Relaxed structures: MoS2

A second layer was laid on a sheet of MoS2, in different stackings. The atoms and the in-plane lattice relaxed, and the threefold axis kept the layers from sliding.

A sheet of MoS2, relaxed in PBE+D3(BJ) (GPAW):
3
Lattice="3.1522 0 0 -1.5761 2.7299 0 0 0 16.126" pbc="T T F"
S 1.576 0.91 6.495
Mo 0 1.82 8.063
S 1.576 0.91 9.632

A sheet of MoS2, two layers, parallel, S over S, relaxed in PBE+D3(BJ) (GPAW):
6
Lattice="3.15 0 0 -1.575 2.728 0 0 0 22.9741" pbc="T T F"
S 0 0 6.587
Mo 1.575 0.909 8.157
S 0 0 9.724
S 0 0 13.25
Mo 1.575 0.909 14.817
S 0 0 16.387

A sheet of MoS2, two layers, parallel, S over a hollow, relaxed in PBE+D3(BJ) (GPAW):
6
Lattice="3.1518 0 0 -1.5759 2.7295 0 0 0 22.2741" pbc="T T F"
S 0 0 6.558
Mo 1.576 0.91 8.126
S 0 0 9.691
S 0 1.82 12.582
Mo 0 0 14.148
S 0 1.82 15.716

A sheet of MoS2, two layers, turned 180°, S over Mo, relaxed in PBE+D3(BJ) (GPAW):
6
Lattice="3.15 0 0 -1.575 2.728 0 0 0 22.2741" pbc="T T F"
S 0 0 6.539
Mo 1.575 0.909 8.108
S 0 0 9.675
S 1.575 0.909 12.599
Mo 0 0 14.167
S 1.575 0.909 15.735

A sheet of MoS2, two layers, turned 180°, S over S, relaxed in PBE+D3(BJ) (GPAW):
6
Lattice="3.1501 0 0 -1.5751 2.7281 0 0 0 22.9741" pbc="T T F"
S 0 0 6.603
Mo 1.575 0.909 8.172
S 0 0 9.74
S 0 0 13.234
Mo 0 1.819 14.802
S 0 0 16.371
